W3SnS4Se4 (Pmm2)

W3SnS4Se4 was built from Mo3SnS4Se4 (Pmm2; itself made from MoS2 by substitution) by replacing Mo by W.

Method
Structure relaxed by PBE+D3(BJ) in the program GPAW.

Computing times, on virtual CPUs of a shared server
Method | k-points | One run
PBE+D3(BJ) (GPAW) | 11×3×6 | 2 min on 8 CPUs
r2SCAN+rVV10 (VASP) | 11×3×6 | not given
One run is the wall time to compute the 12-atom cell from scratch, at fixed geometry with those k-points, plus any analysis of its bands, orbitals and charges, which differs between methods.

A machine-learned potential finds that this structure, once disturbed, distorts and gains at least 17 meV per atom. The density of states is a broadened average over interpolated bands, and can be 20% or more from the value at the Fermi level itself. The formation energy's elemental references include the S8 molecule.

Structure
Orthorhombic, Pmm2 (No. 25), with a = 3.252 Å, b = 12.412 Å, c = 5.967 Å
S 2g (0, 0.1230, 0.329), 2g (0, 0.3729, 0.696)
Se 2h (1/2, 0.3591, 0.142), 2h (1/2, 0.1321, 0.830)
W 1c (1/2, 0, 0.169), 1d (1/2, 1/2, 0.832), 1a (0, 0, 0.651)
Sn 1b (0, 1/2, 0.355)

Properties
Property | PBE+D3(BJ)
Formation energy (eV/atom) | −0.474
Volume per atom (Å³) | 20.07
Density of states within 0.4 eV of E_F (states/eV per atom) | 0.23

It has no band gap in PBE+D3(BJ), and the states at the Fermi level are mainly W d and Se p. The tight-binding model GFN1-xTB disagrees on the volume per atom, giving 18.51 Å³.